Relaxed structures: AuAlO2

In AuAlO2, every Al atom was replaced by B, V or Sb. Each began in the structure of AuAlO2, and the atoms and the lattice relaxed within its symmetry.

AuVO2 (R-3m), spin-polarized, unstable to distortion according to a learned potential, relaxed in PBE:
{"group": "R-3m", "cell": {"a": 2.828, "c": 27.889}, "sites": [["Au", "3b", 0, 0, 0.5], ["O", "6c", 0, 0, 0.2963], ["V", "3a", 0, 0, 0]]}

AuSbO2 (R-3m), unstable to distortion according to a learned potential, relaxed in PBE:
{"group": "R-3m", "cell": {"a": 3.262, "c": 30.078}, "sites": [["Au", "3b", 0, 0, 0.5], ["O", "6c", 0, 0, 0.2985], ["Sb", "3a", 0, 0, 0]]}

AuSbO2 (R-3m), held on the lattice of AuAlO2, relaxed in PBE:
{"group": "R-3m", "cell": {"a": 2.868, "c": 19.048}, "sites": [["Au", "3b", 0, 0, 0.5], ["O", "6c", 0, 0, 0.2549], ["Sb", "3a", 0, 0, 0]]}
